Relaxed structures: RbLi2BiCl6

In RbLi2BiCl6, a fraction x of the Cl atoms was replaced by Br. Every composition used one cell of 10 atoms with 6 of these sites, and the atoms and the lattice relaxed.

RbLi2BiCl6 (R-3), relaxed in SCAN+rVV10 (VASP):
{"group": "R-3", "cell": {"a": 6.548, "c": 23.414}, "sites": [["Bi", "3b", 0, 0, 0.5], ["Cl", "18f", 0.0024, 0.6516, 0.4381], ["Li", "6c", 0, 0, 0.1703], ["Rb", "3a", 0, 0, 0]]}

RbLi2BiCl6 (R-3), relaxed in AM05 (SIESTA):
{"group": "R-3", "cell": {"a": 6.579, "c": 23.459}, "sites": [["Bi", "3b", 0, 0, 0.5], ["Cl", "18f", 0.0001, 0.3493, 0.438], ["Li", "6c", 0, 0, 0.1702], ["Rb", "3a", 0, 0, 0]]}

RbLi2BiBrCl5 (P1), relaxed in PBEsol (our DFT code):
10
Lattice="-3.2898 5.7403 -0.1842 3.3114 5.7526 -0.1112 3.2109 -1.7077 -7.8098" pbc="T T T"
Rb 0.032 3.834 -7.965
Cl 4.439 3.989 -5.46
Cl 1.134 5.748 -5.537
Cl 0.918 2.013 -5.404
Li 3.289 5.825 -4.197
Bi 3.25 2.041 -3.976
Li -0.024 3.996 -4.021
Cl -1.214 5.823 -2.726
Cl 2.092 4.076 -2.638
Br 2.195 7.851 -2.451

RbLi2BiBr3Cl3 (P1), relaxed in PBEsol (our DFT code):
10
Lattice="-3.3684 5.8313 -0.0021 3.3592 5.8259 -0.0165 3.3824 -1.9327 -8.0007" pbc="T T T"
Rb 0.417 3.878 -7.964
Br 4.461 3.94 -5.696
Cl 0.957 1.985 -5.397
Cl 1.161 5.72 -5.395
Li 3.35 5.887 -4.138
Bi 3.327 1.938 -4.021
Li -0.009 3.94 -3.989
Cl -1.234 5.726 -2.686
Br 2.176 3.93 -2.394
Br 2.271 7.799 -2.408

RbLi2BiBr3Cl3 (P1), relaxed in AM05 (SIESTA):
10
Lattice="-3.3789 5.8414 0.003 3.3627 5.8321 -0.0095 3.3884 -1.9457 -7.9816" pbc="T T T"
Rb 0.453 3.877 -7.943
Br 4.462 3.945 -5.709
Cl 0.943 1.983 -5.388
Cl 1.165 5.723 -5.388
Li 3.345 5.883 -4.104
Bi 3.333 1.942 -4.016
Li -0.017 3.936 -3.975
Cl -1.244 5.72 -2.672
Br 2.172 3.929 -2.362
Br 2.261 7.812 -2.369

RbLi2BiBr5Cl (P1), relaxed in PBEsol (our DFT code):
10
Lattice="-3.4285 5.947 -0.0508 3.4068 5.935 -0.1476 3.5358 -1.8511 -8.187" pbc="T T T"
Rb 0.211 4.243 -8.189
Br 4.615 4.066 -5.823
Br 1.067 1.997 -5.736
Cl 1.202 5.863 -5.569
Li 3.388 5.981 -4.339
Li 0.067 4.062 -4.155
Bi 0.039 7.966 -4.229
Br 2.438 8.016 -2.714
Br 2.307 4.073 -2.622
Br -1.127 5.94 -2.623

RbLi2BiBr6 (R-3), relaxed in PBEsol (our DFT code):
{"group": "R-3", "cell": {"a": 6.907, "c": 24.76}, "sites": [["Bi", "3b", 0, 0, 0.5], ["Br", "18f", 0.0014, 0.3471, 0.4372], ["Li", "6c", 0, 0, 0.1683], ["Rb", "3a", 0, 0, 0]]}

RbLi2BiBr6 (R-3), relaxed in SCAN+rVV10 (VASP):
{"group": "R-3", "cell": {"a": 6.919, "c": 24.523}, "sites": [["Bi", "3b", 0, 0, 0.5], ["Br", "18f", 0.0044, 0.6562, 0.4362], ["Li", "6c", 0, 0, 0.1689], ["Rb", "3a", 0, 0, 0]]}

RbLi2BiBr6 (R-3), relaxed in AM05 (SIESTA):
{"group": "R-3", "cell": {"a": 6.915, "c": 24.722}, "sites": [["Bi", "3b", 0, 0, 0.5], ["Br", "18f", 0.0034, 0.6549, 0.4365], ["Li", "6c", 0, 0, 0.1674], ["Rb", "3a", 0, 0, 0]]}
